Tetragonal Ti2WGa2 from first principles

This crystal was modelled from Ti2MoGa2 (P4/mbm) by replacing Mo by W.

r2SCAN: meta-GGA DFT (VASP), gave the structure
PET-OMat-S: machine-learned potential, relaxed for itself

Computing times, on virtual CPUs of a shared Intel Xeon server
Method | k-points | One run
r2SCAN (VASP) | 5×5×9 | not given
r2SCAN (GPAW) | 5×5×9 | 2 min on 6 CPUs
PET-OMat-S | n/a | under 1 s on 1 CPU
One run is the wall time to compute the 10-atom cell from scratch, at fixed geometry with those k-points, plus any analysis of its bands, orbitals and charges, which differs between methods.

The density of states is a broadened average over interpolated bands, and can be 20% or more from the value at the Fermi level itself.

data_Ti2WGa2
_symmetry_space_group_name_H-M 'P4/mbm'
_symmetry_Int_Tables_number 127
_cell_length_a 6.763
_cell_length_b 6.763
_cell_length_c 3.404
_cell_angle_alpha 90
_cell_angle_beta 90
_cell_angle_gamma 90
loop_
_atom_site_label
_atom_site_fract_x
_atom_site_fract_y
_atom_site_fract_z
Ti1 0.3228 0.1772 0
Ga1 0.127 0.373 0.5
W1 0 0 0.5

Formation energy (eV/atom): r2SCAN gives −0.356, PET-OMat-S gives −0.296
Volume per atom (Å³): r2SCAN gives 15.57, PET-OMat-S gives 15.85
Density of states at E_F (states/eV per atom): r2SCAN gives 0.56

It has no band gap in r2SCAN, and the states at the Fermi level are mainly Ti d and W d.

At 0 K, PET-OMat-S finds it unstable against strain.